Relaxed structures: MgHfZn

In MgHfZn, every Hf atom was replaced by Ti or Zr. Each began in the structure of MgHfZn, and the atoms and the lattice relaxed within its symmetry.

MgHfZn (P4/nmm), relaxed in N12 (VASP):
{"group": "P4/nmm", "origin": 2, "cell": {"a": 3.239, "c": 10.731}, "sites": [["Hf", "2c", 0.25, 0.25, 0.5946], ["Mg", "2c", 0.25, 0.25, 0.9058], ["Zn", "2c", 0.25, 0.25, 0.2445]]}

MgHfZn (P4/nmm), relaxed in HISS (our DFT code):
{"group": "P4/nmm", "origin": 2, "cell": {"a": 3.295, "c": 10.797}, "sites": [["Hf", "2c", 0.25, 0.25, 0.5932], ["Mg", "2c", 0.25, 0.25, 0.9019], ["Zn", "2c", 0.25, 0.25, 0.2463]]}

MgHfZn (P4/nmm), relaxed in BLYP (SIESTA):
{"group": "P4/nmm", "origin": 2, "cell": {"a": 3.301, "c": 10.922}, "sites": [["Hf", "2c", 0.25, 0.25, 0.5939], ["Mg", "2c", 0.25, 0.25, 0.9018], ["Zn", "2c", 0.25, 0.25, 0.2456]]}

MgTiZn (P4/nmm), relaxed in N12 (VASP):
{"group": "P4/nmm", "origin": 2, "cell": {"a": 3.174, "c": 10.244}, "sites": [["Mg", "2c", 0.25, 0.25, 0.8948], ["Ti", "2c", 0.25, 0.25, 0.5816], ["Zn", "2c", 0.25, 0.25, 0.2738]]}

MgZrZn (P4/nmm), relaxed in N12 (VASP):
{"group": "P4/nmm", "origin": 2, "cell": {"a": 3.089, "c": 12.031}, "sites": [["Mg", "2c", 0.25, 0.25, 0.911], ["Zn", "2c", 0.25, 0.25, 0.2408], ["Zr", "2c", 0.25, 0.25, 0.5983]]}

MgZrZn (P4/nmm), relaxed in r2SCAN+SOC (our DFT code):
{"group": "P4/nmm", "origin": 2, "cell": {"a": 3.122, "c": 12.006}, "sites": [["Mg", "2c", 0.25, 0.25, 0.9051], ["Zn", "2c", 0.25, 0.25, 0.2396], ["Zr", "2c", 0.25, 0.25, 0.5978]]}

MgZrZn (P4/nmm), relaxed in BLYP (SIESTA):
{"group": "P4/nmm", "origin": 2, "cell": {"a": 3.167, "c": 12.128}, "sites": [["Mg", "2c", 0.25, 0.25, 0.9061], ["Zn", "2c", 0.25, 0.25, 0.239], ["Zr", "2c", 0.25, 0.25, 0.5972]]}

MgTiZn (P4/nmm), held on the lattice of MgHfZn, relaxed in N12 (VASP):
{"group": "P4/nmm", "origin": 2, "cell": {"a": 3.239, "c": 10.733}, "sites": [["Mg", "2c", 0.25, 0.25, 0.8905], ["Ti", "2c", 0.25, 0.25, 0.5789], ["Zn", "2c", 0.25, 0.25, 0.2824]]}
